Relaxed structures from a DFT study of interstitial Ti in ZnTe (F-43m)

They can include metastable forms and reference structures, such as a clean host or a free molecule. Learned potentials proposed many of the starting structures, and made any amorphous part.

A periodic cell (27 Te, 1 Ti and 27 Zn atoms, charge -1, net moment 3 μB), relaxed in HSE06:
55
Lattice="9.1221 0 -9.1221 0 9.1221 -9.1221 9.1221 9.1221 0" pbc="T T T"
Te 10.692 10.664 -16.755
Te 13.705 13.721 -16.81
Te 16.765 16.739 -16.738
Zn 9.112 6.089 -15.17
Zn 6.177 9.184 -15.234
Zn 9.189 12.167 -15.234
Zn 15.104 12.173 -15.198
Te 10.54 13.939 -13.937
Te 13.635 16.817 -13.775
Te 10.648 7.622 -13.693
Te 7.657 10.674 -13.684
Te 16.669 13.696 -13.718
Te 13.586 10.71 -13.641
Zn 18.2 12.185 -12.189
Zn 15.197 15.227 -12.198
Zn 9.14 9.127 -12.146
Zn 12.059 12.351 -12.12
Ti 12.24 15.022 -11.979
Zn 10.179 13.924 -10.893
Te 10.415 16.932 -10.936
Te 10.604 4.586 -10.683
Te 7.562 7.638 -10.679
Te 13.692 7.64 -10.686
Te 16.726 10.599 -10.687
Te 4.561 10.684 -10.703
Te 10.602 10.667 -10.624
Te 7.578 13.653 -10.607
Te 13.988 13.64 -10.482
Zn 11.926 15.186 -9.29
Zn 9.078 6.104 -9.151
Zn 15.23 6.149 -9.161
Zn 12.17 9.154 -9.174
Zn 9.164 0.054 -9.121
Zn 5.966 9.089 -9.145
Zn 6.273 2.905 -8.988
Zn 8.954 12.05 -9.004
Te 4.426 7.534 -7.694
Te 10.575 7.701 -7.693
Te 7.62 4.596 -7.556
Te 13.675 10.631 -7.586
Te 10.552 13.662 -7.592
Te 7.457 10.537 -7.53
Zn 12.152 6.16 -6.296
Zn 3.04 3.102 -6.1
Zn 6.092 6.252 -6.081
Zn 3.088 9.136 -6.102
Zn 8.998 9.033 -6
Te 10.566 10.713 -4.673
Te 4.573 4.601 -4.598
Te 7.676 7.47 -4.427
Zn 6.098 9.114 -3.2
Zn 2.969 0.171 -3.106
Zn 6.1 3.083 -3.085
Zn 3.048 6.097 -3.053
Zn 3.038 3.09 -0.064

A periodic cell (27 Te, 1 Ti and 27 Zn atoms, net moment 2 μB), relaxed in HSE06:
55
Lattice="9.1221 0 -9.1221 0 9.1221 -9.1221 9.1221 9.1221 0" pbc="T T T"
Zn 12.158 12.158 -18.227
Te 10.644 10.633 -16.723
Te 13.7 13.686 -16.711
Te 16.728 16.733 -16.727
Zn 12.164 9.137 -15.202
Zn 9.14 12.158 -15.209
Te 10.648 7.589 -13.7
Te 7.598 10.652 -13.69
Te 13.696 10.659 -13.67
Te 10.656 13.685 -13.666
Ti 13.68 13.683 -13.69
Te 16.716 13.677 -13.695
Te 13.677 16.719 -13.69
Zn 12.167 6.09 -12.163
Zn 9.124 9.121 -12.206
Zn 18.228 12.148 -12.159
Zn 6.151 6.161 -12.095
Zn 12.066 12.073 -12.079
Zn 9.124 15.209 -12.142
Te 10.651 4.542 -10.654
Te 13.673 13.677 -10.652
Te 7.64 7.635 -10.604
Te 13.698 7.59 -10.642
Te 10.599 10.585 -10.594
Te 16.726 10.632 -10.641
Te 4.554 10.651 -10.648
Te 7.604 13.685 -10.641
Te 10.641 16.734 -10.638
Zn 9.121 6.037 -9.123
Zn 6.037 9.121 -9.121
Zn 12.208 9.121 -9.121
Zn 15.209 12.148 -9.138
Zn 9.123 12.195 -9.121
Zn 6.102 15.209 -9.121
Zn 12.136 15.207 -9.13
Te 7.592 4.542 -7.592
Te 4.544 7.589 -7.597
Te 10.596 7.644 -7.649
Te 7.651 10.584 -7.646
Te 13.692 10.652 -7.594
Te 10.649 13.681 -7.595
Zn 12.074 6.159 -6.17
Zn 6.166 12.072 -6.18
Zn 6.095 0.003 -6.098
Zn 3.044 3.053 -6.078
Zn 6.082 6.091 -6.077
Zn 9.114 15.208 -6.108
Zn 9.123 9.121 -6.038
Te 4.564 4.56 -4.56
Te 10.65 10.652 -4.554
Te 7.603 7.591 -4.546
Zn 6.085 3.057 -3.038
Zn 6.088 9.118 -3.034
Zn 12.146 9.125 -3.029
Zn 9.12 9.123 -0.003

A periodic cell (27 Te, 1 Ti and 27 Zn atoms, charge +4), relaxed in DD-RSH-CAM:
55
Lattice="9.1221 0 -9.1221 0 9.1221 -9.1221 9.1221 9.1221 0" pbc="T T T"
Te 10.715 10.633 -16.712
Te 13.704 13.652 -16.737
Te 16.722 16.638 -16.727
Zn 12.16 9.077 -15.154
Te 10.654 7.574 -13.67
Te 13.706 10.622 -13.709
Te 10.66 13.694 -13.666
Te 16.735 13.653 -13.707
Te 13.667 16.703 -13.667
Te 7.615 10.634 -13.607
Zn 6.306 6.101 -12.159
Zn 9.172 9.077 -12.162
Zn 12.166 11.96 -12.16
Ti 12.163 15.201 -12.163
Te 10.648 4.554 -10.652
Te 13.667 7.572 -10.66
Te 16.71 10.63 -10.722
Te 13.667 13.696 -10.661
Te 10.659 16.703 -10.659
Te 7.626 7.636 -10.598
Te 10.618 10.622 -10.617
Te 4.601 10.659 -10.601
Te 7.591 13.652 -10.619
Zn 12.159 3.077 -9.154
Zn 9.164 6.07 -9.163
Zn 12.165 9.074 -9.172
Zn 6.108 9.15 -9.093
Zn 9.119 12.157 -9.114
Zn 8.923 0.201 -8.925
Zn 6.262 2.862 -8.944
Zn 3.046 6.101 -8.899
Te 7.602 4.624 -7.602
Te 4.604 7.636 -7.576
Te 10.602 7.632 -7.626
Te 13.608 10.63 -7.616
Te 7.605 10.665 -7.598
Te 10.621 13.653 -7.589
Zn 6.283 0.202 -6.28
Zn 8.95 2.869 -6.253
Zn 12.165 6.101 -6.301
Zn 9.101 9.145 -6.104
Zn 6.086 12.158 -6.086
Zn 3.044 3.076 -6.049
Zn 0.04 6.077 -6.042
Zn 6.042 6.07 -6.041
Te 4.554 4.554 -4.554
Te 7.58 7.631 -4.603
Te 10.607 10.656 -4.599
Zn 3.045 0.238 -3.038
Zn 0.033 3.076 -3.042
Zn 6.05 3.078 -3.041
Zn 3.04 6.061 -3.043
Zn 8.905 6.1 -3.039
Zn 6.032 9.073 -3.043
Zn 6.039 6.075 -0.042

A periodic cell (27 Te, 1 Ti and 27 Zn atoms, charge +3, net moment 1 μB), relaxed in DD-RSH-CAM:
55
Lattice="9.1221 0 -9.1221 0 9.1221 -9.1221 9.1221 9.1221 0" pbc="T T T"
Te 10.633 10.628 -16.733
Te 16.726 16.726 -16.725
Te 13.695 13.675 -16.635
Te 10.654 7.587 -13.676
Te 7.596 10.655 -13.675
Te 13.683 10.702 -13.683
Ti 13.678 13.648 -13.689
Te 10.724 13.675 -13.672
Te 16.645 13.674 -13.697
Te 13.682 16.674 -13.685
Zn 9.116 9.119 -12.231
Zn 6.218 6.256 -12.033
Zn 12.004 12.002 -12.002
Te 10.655 4.557 -10.654
Te 13.678 7.586 -10.654
Te 7.591 13.673 -10.653
Te 13.67 13.673 -10.729
Te 7.684 7.664 -10.558
Te 10.566 10.551 -10.567
Te 16.731 10.63 -10.636
Te 4.568 10.656 -10.65
Te 10.64 16.726 -10.642
Zn 6.12 3.005 -9.109
Zn 9.121 5.996 -9.124
Zn 2.998 6.13 -9.096
Zn 6.01 9.119 -9.129
Zn 12.234 9.12 -9.117
Zn 9.123 12.228 -9.122
Zn 9.121 18.237 -9.123
Te 10.557 7.662 -7.691
Te 7.675 10.551 -7.682
Te 7.59 4.558 -7.59
Te 4.567 7.587 -7.59
Te 13.676 10.655 -7.595
Te 10.653 13.673 -7.593
Zn 12.024 6.265 -6.213
Zn 6.249 12.001 -6.234
Zn 6.125 0.037 -6.123
Zn 9.113 3.005 -6.117
Zn 3.055 3.059 -6.068
Zn 0.029 6.129 -6.125
Zn 6.07 6.07 -6.068
Zn 3.002 9.107 -6.119
Zn 9.129 9.12 -6.016
Te 4.561 4.56 -4.562
Te 7.592 7.587 -4.569
Te 10.649 10.654 -4.571
Zn 6.068 3.059 -3.054
Zn 3.054 6.07 -3.053
Zn 2.999 0.037 -2.998
Zn 0.015 3.004 -3.003
Zn 9.097 6.128 -2.998
Zn 6.123 9.104 -3.002
Zn 3.006 3.006 -0.008
Zn 6.126 6.129 -0.024

A periodic cell (27 Te, 1 Ti and 27 Zn atoms, charge +2, net moment 2 μB), relaxed in DD-RSH-CAM:
55
Lattice="9.1221 0 -9.1221 0 9.1221 -9.1221 9.1221 9.1221 0" pbc="T T T"
Te 10.633 10.635 -16.732
Te 13.695 13.669 -16.679
Te 16.727 16.725 -16.728
Zn 12.138 9.129 -15.224
Te 10.652 7.59 -13.687
Te 7.591 10.648 -13.679
Te 13.691 10.688 -13.692
Te 10.66 13.676 -13.684
Ti 13.687 13.674 -13.687
Te 16.679 13.668 -13.697
Te 13.685 16.698 -13.687
Zn 9.121 9.119 -12.224
Zn 15.226 9.127 -12.138
Zn 6.194 6.215 -12.034
Zn 12.026 12.059 -12.024
Te 10.653 4.556 -10.655
Te 13.687 7.59 -10.654
Te 13.682 13.676 -10.661
Te 7.675 7.654 -10.575
Te 10.588 10.561 -10.59
Te 16.73 10.636 -10.635
Te 4.562 10.651 -10.65
Te 7.593 13.675 -10.646
Te 10.638 16.723 -10.64
Zn 6.11 3.013 -9.105
Zn 9.123 6.01 -9.122
Zn 3.009 6.114 -9.102
Zn 6.018 9.113 -9.131
Zn 12.226 9.119 -9.121
Zn 9.133 12.209 -9.132
Te 10.578 7.65 -7.677
Te 7.681 10.547 -7.684
Te 7.589 4.559 -7.589
Te 4.557 7.594 -7.588
Te 13.678 10.647 -7.591
Te 10.645 13.675 -7.593
Zn 12.035 6.216 -6.192
Zn 6.244 12.018 -6.24
Zn 6.113 0.021 -6.112
Zn 9.107 3.014 -6.109
Zn 3.049 3.055 -6.072
Zn 0.009 6.111 -6.107
Zn 6.071 6.08 -6.069
Zn 9.133 9.112 -6.022
Te 4.56 4.559 -4.561
Te 7.589 7.594 -4.56
Te 10.649 10.65 -4.564
Zn 3.011 0.019 -3.01
Zn 0.005 3.02 -3.017
Zn 6.073 3.056 -3.048
Zn 3.051 6.08 -3.05
Zn 9.103 6.114 -3.009
Zn 0 -0.001 -0.001
Zn 3.018 3.022 -0.002
Zn 6.108 6.111 -0.009

A periodic cell (27 Te, 1 Ti and 27 Zn atoms, charge +1, net moment 3 μB), relaxed in DD-RSH-CAM:
55
Lattice="9.1221 0 -9.1221 0 9.1221 -9.1221 9.1221 9.1221 0" pbc="T T T"
Te 10.639 10.636 -16.728
Te 13.688 13.681 -16.715
Te 16.728 16.724 -16.729
Zn 12.151 9.127 -15.215
Zn 9.126 12.15 -15.213
Te 10.648 7.59 -13.688
Te 7.595 10.644 -13.685
Te 13.684 10.653 -13.683
Te 10.653 13.681 -13.679
Ti 13.684 13.689 -13.682
Te 16.714 13.68 -13.688
Te 13.682 16.717 -13.684
Zn 9.121 9.12 -12.207
Zn 6.17 6.179 -12.074
Zn 15.218 9.126 -12.15
Zn 12.067 12.074 -12.063
Te 10.649 4.55 -10.652
Te 4.559 10.644 -10.65
Te 13.679 13.68 -10.65
Te 7.65 7.639 -10.594
Te 13.688 7.591 -10.649
Te 10.599 10.586 -10.601
Te 16.727 10.635 -10.639
Te 7.598 13.679 -10.648
Te 10.638 16.724 -10.639
Zn 9.123 0.003 -9.122
Zn 6.094 3.027 -9.122
Zn 9.122 6.03 -9.123
Zn 3.023 6.097 -9.119
Zn 6.037 9.12 -9.123
Zn 12.207 9.121 -9.121
Zn 3.03 12.15 -9.12
Zn 9.123 12.198 -9.122
Te 10.593 7.637 -7.653
Te 7.594 4.551 -7.594
Te 4.556 7.591 -7.596
Te 7.644 10.586 -7.647
Te 13.683 10.644 -7.596
Te 10.646 13.678 -7.598
Zn 12.075 6.181 -6.171
Zn 6.181 12.074 -6.179
Zn 6.098 0.005 -6.098
Zn 3.045 3.049 -6.077
Zn 0.002 6.097 -6.099
Zn 6.079 6.081 -6.077
Zn 9.124 9.121 -6.04
Te 4.561 4.558 -4.562
Te 7.597 7.591 -4.558
Te 10.648 10.644 -4.562
Zn 3.024 0.005 -3.025
Zn 6.079 3.049 -3.044
Zn 3.046 6.081 -3.045
Zn 9.122 6.098 -3.023
Zn 9.121 12.149 -3.03
Zn 6.101 6.097 -0.002

A periodic cell (27 Te, 1 Ti and 27 Zn atoms, net moment 2 μB), relaxed in DD-RSH-CAM:
55
Lattice="9.1221 0 -9.1221 0 9.1221 -9.1221 9.1221 9.1221 0" pbc="T T T"
Zn 12.167 12.167 -18.217
Zn 15.213 15.201 -18.22
Te 10.638 10.635 -16.73
Te 13.689 13.675 -16.67
Te 16.732 16.731 -16.727
Zn 12.167 9.149 -15.199
Zn 9.151 12.167 -15.2
Te 10.657 7.594 -13.7
Te 7.609 10.657 -13.687
Te 13.676 10.706 -13.684
Te 10.7 13.671 -13.677
Ti 13.712 13.715 -13.661
Te 16.805 13.68 -13.738
Te 13.66 16.79 -13.699
Zn 9.098 9.088 -12.208
Zn 15.199 9.152 -12.167
Zn 9.149 15.201 -12.158
Zn 6.121 6.107 -12.138
Zn 12.079 12.087 -12.005
Te 10.658 4.543 -10.648
Te 7.601 7.595 -10.643
Te 13.697 7.592 -10.644
Te 10.581 10.558 -10.61
Te 4.557 10.658 -10.639
Te 16.719 10.661 -10.648
Te 7.605 13.686 -10.642
Te 13.623 13.679 -10.578
Te 10.636 16.731 -10.635
Zn 9.095 6.032 -9.152
Zn 6.033 9.088 -9.147
Zn 12.193 9.111 -9.116
Zn 18.23 9.135 -9.134
Zn 9.114 12.168 -9.124
Zn 15.19 12.163 -9.121
Zn 12.119 15.205 -9.101
Te 10.581 7.61 -7.662
Te 7.625 10.56 -7.66
Te 7.598 4.544 -7.588
Te 4.542 7.593 -7.589
Te 13.684 10.634 -7.6
Te 10.639 13.652 -7.607
Zn 6.241 12.097 -6.156
Zn 6.101 0.016 -6.093
Zn 6.081 6.087 -6.08
Zn 12.102 6.218 -6.144
Zn 9.124 9.113 -6.054
Zn 12.164 12.159 -6.083
Zn 9.149 15.207 -6.127
Te 4.559 4.555 -4.565
Te 10.645 10.634 -4.567
Te 7.6 7.592 -4.547
Zn 9.13 12.156 -3.053
Zn 3.022 0.019 -3.022
Zn 6.084 3.052 -3.04
Zn 3.045 6.087 -3.041

A periodic cell (27 Te, 1 Ti and 27 Zn atoms, charge -1, net moment 3 μB), relaxed in DD-RSH-CAM:
55
Lattice="9.1221 0 -9.1221 0 9.1221 -9.1221 9.1221 9.1221 0" pbc="T T T"
Te 13.777 13.676 -16.808
Te 10.689 10.719 -16.684
Te 16.758 16.779 -16.706
Zn 9.135 6.11 -15.187
Zn 15.14 12.129 -15.155
Te 10.7 13.814 -13.917
Te 13.782 16.775 -13.799
Te 10.653 7.629 -13.676
Te 7.653 10.72 -13.693
Te 16.784 13.627 -13.734
Te 13.623 10.666 -13.601
Zn 6.241 6.128 -12.276
Zn 12.174 6.093 -12.157
Zn 9.148 9.169 -12.162
Zn 12.054 12.343 -12.089
Ti 12.089 15.282 -12.025
Zn 10.083 13.994 -10.958
Te 10.15 16.958 -10.964
Te 10.633 4.564 -10.66
Te 13.698 7.634 -10.664
Te 7.613 7.657 -10.654
Te 4.528 10.617 -10.701
Te 13.937 13.683 -10.723
Te 16.699 10.628 -10.649
Te 10.598 10.693 -10.598
Te 7.519 13.609 -10.597
Zn 11.857 15.195 -9.367
Zn 12.17 9.151 -9.161
Zn 6.185 3.04 -9.085
Zn 9.141 6.121 -9.14
Zn 15.259 6.165 -9.145
Zn 5.967 9.074 -9.127
Zn 9.169 0.125 -9.043
Zn 8.918 12.04 -8.973
Te 4.353 7.525 -7.741
Te 7.566 4.669 -7.6
Te 10.63 7.676 -7.633
Te 13.656 10.712 -7.637
Te 10.541 13.661 -7.613
Te 7.478 10.472 -7.489
Zn 12.269 6.145 -6.283
Zn 6.156 0.165 -6.16
Zn 9.104 3.136 -6.15
Zn 6.008 6.281 -6.1
Zn 3.094 9.141 -6.08
Zn 12.104 12.206 -6.087
Zn 9.016 8.977 -5.938
Te 4.54 4.592 -4.61
Te 10.637 10.608 -4.62
Te 7.662 7.368 -4.423
Zn 6.15 9.072 -3.169
Zn 6.031 3.054 -3.086
Zn 12.116 9.08 -3.047
Zn 9.146 12.107 -3.038
Zn 3.067 3.068 -0.039

A periodic cell (27 Te, 1 Ti and 27 Zn atoms, charge -2, net moment 2 μB), relaxed in DD-RSH-CAM:
55
Lattice="9.1221 0 -9.1221 0 9.1221 -9.1221 9.1221 9.1221 0" pbc="T T T"
Zn 9.145 9.219 -18.144
Zn 12.283 12.215 -18.121
Te 10.725 10.63 -16.655
Te 13.643 13.893 -16.68
Te 16.77 16.702 -16.749
Zn 6.251 9.203 -15.246
Zn 9.246 12.205 -15.081
Zn 14.921 12.213 -15.136
Te 11.409 13.26 -14.171
Te 16.792 13.586 -13.78
Te 10.693 7.581 -13.713
Te 13.895 16.747 -13.693
Te 7.696 10.658 -13.622
Te 13.601 10.661 -13.46
Zn 6.318 5.983 -12.177
Zn 15.172 9.113 -12.164
Zn 3.172 9.186 -12.173
Zn 9.209 9.066 -12.141
Zn 6.151 12.205 -12.131
Ti 12.123 15.12 -12.124
Zn 11.891 12.434 -11.694
Te 16.79 10.589 -10.671
Te 7.719 13.742 -10.696
Te 10.692 4.493 -10.636
Te 13.719 7.544 -10.615
Te 7.645 7.605 -10.606
Te 4.637 10.695 -10.608
Te 10.554 10.564 -10.47
Te 13.967 13.767 -10.506
Zn 10.395 14.11 -10.441
Te 10.977 16.929 -10.254
Zn 6.248 2.982 -9.083
Zn 9.143 6.006 -9.138
Zn 5.934 8.956 -9.066
Zn 12.235 9.086 -9.108
Zn 6.144 15.086 -9.132
Zn 8.865 12.052 -8.951
Te 4.357 7.382 -7.725
Te 10.544 7.681 -7.668
Te 10.613 13.642 -7.703
Te 13.737 10.637 -7.599
Te 7.689 4.527 -7.512
Te 7.304 10.595 -7.516
Zn 6 6.105 -6.196
Zn 3.266 9.1 -6.068
Zn 8.92 9.124 -6.116
Zn 12.128 12.168 -6.144
Zn 9.189 15.167 -6.125
Zn 11.385 6.781 -5.428
Te 4.569 4.512 -4.585
Te 10.648 10.553 -4.623
Te 7.497 7.54 -4.523
Zn 9.863 7.272 -3.55
Zn 9.188 12.13 -3.079
Zn 3.058 6.062 -3.04

A periodic cell (27 Te, 1 Ti and 27 Zn atoms, charge -3, net moment 1 μB), relaxed in DD-RSH-CAM:
55
Lattice="9.1221 0 -9.1221 0 9.1221 -9.1221 9.1221 9.1221 0" pbc="T T T"
Zn 15.217 15.152 -18.141
Te 10.713 10.603 -16.671
Te 13.579 13.81 -16.712
Te 16.804 16.712 -16.71
Zn 6.29 9.202 -15.182
Zn 14.952 12.178 -15.179
Zn 9.323 12.232 -15.099
Te 11.432 13.315 -14.111
Te 16.85 13.549 -13.846
Te 10.73 7.571 -13.723
Te 14.026 16.645 -13.695
Te 7.753 10.705 -13.605
Te 13.574 10.692 -13.502
Zn 6.408 5.92 -12.2
Zn 9.231 9.06 -12.163
Zn 15.164 9.222 -12.157
Zn 6.047 12.052 -12.095
Ti 12.014 15.18 -12.062
Zn 11.614 12.649 -11.464
Zn 9.907 14.363 -10.886
Te 4.451 10.457 -10.788
Te 10.73 4.506 -10.608
Te 7.694 7.583 -10.617
Te 13.769 7.585 -10.61
Te 16.761 10.672 -10.629
Te 13.952 13.803 -10.569
Te 10.596 10.514 -10.455
Te 7.501 13.556 -10.501
Te 11.063 16.849 -10.009
Zn 9.138 0.056 -9.112
Zn 9.202 6.042 -9.103
Zn 5.912 8.956 -9.146
Zn 12.321 9.12 -9.068
Zn 3.214 12.072 -9.083
Zn 6.186 3.07 -9.038
Zn 9.032 12.058 -8.885
Te 10.756 13.687 -7.777
Te 4.476 7.35 -7.674
Te 10.603 7.726 -7.629
Te 7.313 10.597 -7.606
Te 7.731 4.559 -7.492
Te 13.772 10.666 -7.516
Zn 8.969 9.25 -6.159
Zn 9.29 15.114 -6.175
Zn 3.006 3.146 -6.097
Zn 6.107 6.134 -6.1
Zn 3.309 9.09 -6.103
Zn 11.528 6.844 -5.419
Te 7.527 7.715 -4.556
Te 10.636 10.647 -4.639
Te 4.633 4.539 -4.533
Zn 9.747 6.971 -3.591
Zn 11.894 8.809 -3.241
Zn 0.069 3.051 -3.045
Zn 3.089 6.082 -3.017

A periodic cell (27 Te, 1 Ti and 27 Zn atoms, charge -4, net moment 2 μB), relaxed in DD-RSH-CAM:
55
Lattice="9.1221 0 -9.1221 0 9.1221 -9.1221 9.1221 9.1221 0" pbc="T T T"
Te 16.795 16.654 -16.868
Te 10.67 10.695 -16.686
Te 13.615 13.935 -16.727
Zn 15.366 18.178 -15.382
Zn 9.193 12.272 -15.082
Zn 14.928 12.332 -15.108
Te 11.377 13.312 -14.217
Te 10.654 7.566 -13.769
Te 7.636 10.633 -13.731
Te 16.717 13.749 -13.71
Te 13.907 16.929 -13.724
Te 13.622 10.665 -13.526
Zn 9.115 9.039 -12.224
Zn 6.06 6.168 -12.118
Zn 5.994 12.002 -12.141
Ti 12.118 15.173 -12.145
Zn 11.67 12.529 -11.703
Te 13.746 7.549 -10.728
Te 4.35 10.557 -10.737
Te 16.738 10.608 -10.75
Te 7.601 13.551 -10.734
Te 10.654 4.537 -10.638
Te 7.591 7.667 -10.578
Te 10.538 10.491 -10.56
Te 13.912 13.531 -10.614
Zn 10.198 14.158 -10.559
Zn 4.225 7.687 -10.509
Te 10.573 16.758 -10.188
Zn 12.276 9.079 -9.188
Zn 6.131 15.058 -9.221
Zn 6.234 2.951 -9.094
Zn 9.138 6.089 -9.147
Zn 3.2 12.211 -9.058
Zn 9.048 0.214 -9.032
Zn 5.944 9.223 -9.031
Zn 8.956 12.015 -8.992
Te 10.556 7.756 -7.688
Te 10.678 13.61 -7.74
Te 7.657 4.572 -7.563
Te 4.438 7.48 -7.646
Te 13.733 10.614 -7.625
Te 7.353 10.709 -7.445
Zn 9.174 15.099 -6.198
Zn 6.103 6.204 -6.106
Zn 3.181 9.169 -6.084
Zn 8.969 9.215 -6.067
Zn 12.118 12.118 -6.132
Zn 11.506 6.842 -5.476
Te 4.584 4.514 -4.615
Te 7.752 7.447 -4.457
Te 10.656 10.606 -4.509
Zn 10.396 8.029 -3.654
Zn 6.122 9.051 -3.233
Zn 3.026 6.051 -3.089
Zn 9.115 12.208 -3.121

A periodic cell (27 Te, 1 Ti and 27 Zn atoms, net moment 2 μB), relaxed in DD-RSH-CAM:
55
Lattice="9.1221 0 -9.1221 0 9.1221 -9.1221 9.1221 9.1221 0" pbc="T T T"
Zn 12.162 12.162 -18.231
Te 10.645 10.64 -16.722
Te 13.7 13.686 -16.705
Te 16.734 16.73 -16.725
Zn 12.166 9.138 -15.201
Zn 9.138 12.162 -15.204
Te 10.646 7.596 -13.691
Te 7.598 10.647 -13.683
Te 13.694 10.67 -13.673
Te 10.663 13.688 -13.665
Ti 13.672 13.682 -13.697
Te 16.703 13.671 -13.699
Te 13.672 16.713 -13.694
Zn 12.161 6.09 -12.162
Zn 9.12 9.117 -12.201
Zn 15.213 9.132 -12.154
Zn 18.233 12.158 -12.163
Zn 6.157 6.164 -12.089
Zn 12.046 12.046 -12.066
Zn 9.125 15.212 -12.143
Te 13.67 13.673 -10.664
Te 10.647 4.552 -10.646
Te 7.64 7.631 -10.605
Te 13.693 7.593 -10.646
Te 4.561 10.647 -10.647
Te 10.583 10.571 -10.573
Te 16.729 10.643 -10.638
Te 7.604 13.682 -10.639
Te 10.643 16.73 -10.632
Zn 9.123 0.004 -9.122
Zn 9.12 6.043 -9.126
Zn 6.042 9.117 -9.125
Zn 12.208 9.123 -9.118
Zn 9.126 12.191 -9.118
Zn 15.205 12.159 -9.133
Zn 6.1 15.211 -9.119
Zn 12.148 15.201 -9.126
Te 10.585 7.659 -7.659
Te 7.672 10.57 -7.663
Te 7.6 4.553 -7.596
Te 4.554 7.596 -7.598
Te 13.689 10.648 -7.593
Te 10.649 13.68 -7.595
Zn 12.051 6.168 -6.193
Zn 6.177 12.045 -6.201
Zn 3.046 3.053 -6.077
Zn 6.083 6.091 -6.083
Zn 15.215 9.121 -6.093
Zn 9.118 15.201 -6.096
Zn 9.126 9.123 -6.037
Te 4.565 4.565 -4.558
Te 7.599 7.594 -4.551
Te 10.652 10.649 -4.557
Zn 6.084 3.051 -3.038
Zn 12.15 9.121 -3.03

A periodic cell (27 Te, 1 Ti and 27 Zn atoms, charge -1, net moment 1 μB), relaxed in DD-RSH-CAM:
55
Lattice="9.1221 0 -9.1221 0 9.1221 -9.1221 9.1221 9.1221 0" pbc="T T T"
Te 10.667 10.685 -16.732
Te 13.703 13.697 -16.684
Te 16.705 16.77 -16.721
Zn 9.079 6.147 -15.18
Zn 12.135 9.152 -15.177
Te 10.339 14.158 -13.902
Te 10.63 7.624 -13.664
Te 13.693 10.612 -13.684
Te 7.68 10.698 -13.666
Te 16.748 13.578 -13.748
Te 13.749 16.784 -13.633
Zn 14.301 13.949 -13.04
Zn 12.217 12.455 -12.484
Zn 12.163 6.088 -12.165
Zn 9.137 3.023 -12.119
Zn 9.123 9.134 -12.053
Ti 12.165 15.027 -12.059
Te 7.478 7.512 -10.93
Te 10.736 10.755 -10.758
Zn 10.338 13.702 -10.822
Te 10.485 16.86 -10.763
Te 16.627 10.687 -10.659
Te 10.611 4.605 -10.631
Te 13.686 7.607 -10.638
Te 4.601 10.706 -10.63
Te 7.644 13.702 -10.623
Te 14.089 14.343 -10.225
Zn 6.087 8.963 -9.282
Zn 9 6.239 -9.23
Zn 12.168 9.199 -9.182
Zn 9.056 0.135 -9.096
Zn 6.048 3.113 -9.088
Zn 12.173 3.112 -9.139
Zn 8.989 12.004 -9.064
Zn 6.095 15.208 -9.113
Zn 2.845 6.271 -9.033
Te 10.601 7.714 -7.716
Te 7.613 4.639 -7.6
Te 7.564 10.411 -7.633
Te 13.656 10.685 -7.594
Te 10.546 13.673 -7.598
Te 4.524 7.681 -7.549
Zn 12.176 6.267 -6.203
Zn 6.132 12.025 -6.185
Zn 6.133 0.127 -6.081
Zn 3.047 3.121 -6.063
Zn 9.15 3.101 -6.121
Zn 6.163 6.255 -6.027
Zn 9.062 9.01 -5.966
Te 4.599 4.618 -4.575
Te 10.621 10.679 -4.607
Te 7.739 7.481 -4.342
Zn 6.12 9.053 -3.116
Zn 3.04 0.144 -3.027
Zn 6.126 3.094 -3.048

A periodic cell (27 Te and 27 Zn atoms), relaxed in DD-RSH-CAM:
54
Lattice="9.1221 0 -9.1221 0 9.1221 -9.1221 9.1221 9.1221 0" pbc="T T T"
Te 10.637 10.667 -16.706
Te 13.655 13.721 -16.716
Te 16.726 16.728 -16.739
Zn 12.147 9.142 -15.179
Zn 15.162 12.206 -15.182
Zn 18.236 15.211 -15.211
Te 10.619 7.6 -13.679
Te 7.591 10.637 -13.678
Te 13.659 10.662 -13.661
Te 10.637 13.695 -13.667
Te 16.707 13.711 -13.673
Te 13.677 16.754 -13.673
Zn 9.108 3.078 -12.16
Zn 12.151 6.09 -12.172
Zn 9.105 9.121 -12.156
Zn 15.196 9.143 -12.156
Zn 6.067 6.111 -12.146
Zn 12.144 12.179 -12.126
Te 13.666 7.603 -10.651
Te 10.616 4.595 -10.638
Te 7.573 7.625 -10.623
Te 10.619 10.636 -10.631
Te 4.53 10.656 -10.632
Te 16.72 10.661 -10.639
Te 7.579 13.671 -10.644
Te 13.681 13.694 -10.621
Te 10.624 16.738 -10.623
Zn 9.126 0.039 -9.11
Zn 6.087 3.056 -9.106
Zn 12.14 3.086 -9.114
Zn 3.019 6.088 -9.107
Zn 9.104 6.117 -9.114
Zn 15.196 6.093 -9.133
Zn 6.04 9.144 -9.104
Zn 12.16 9.127 -9.124
Zn 9.085 12.152 -9.109
Te 7.599 4.577 -7.592
Te 4.533 7.605 -7.587
Te 10.62 7.633 -7.594
Te 13.679 10.639 -7.605
Te 7.55 10.661 -7.58
Te 10.619 13.672 -7.605
Zn 9.115 3.065 -6.057
Zn 6.065 6.094 -6.073
Zn 12.139 6.126 -6.064
Zn 15.21 9.126 -6.094
Zn 9.084 9.152 -6.072
Zn 12.15 12.158 -6.092
Te 4.54 4.554 -4.567
Te 10.619 10.659 -4.56
Te 7.585 7.606 -4.549
Zn 3.013 0.023 -3.037
Zn 6.055 3.033 -3.044
Zn 9.107 6.094 -3.022
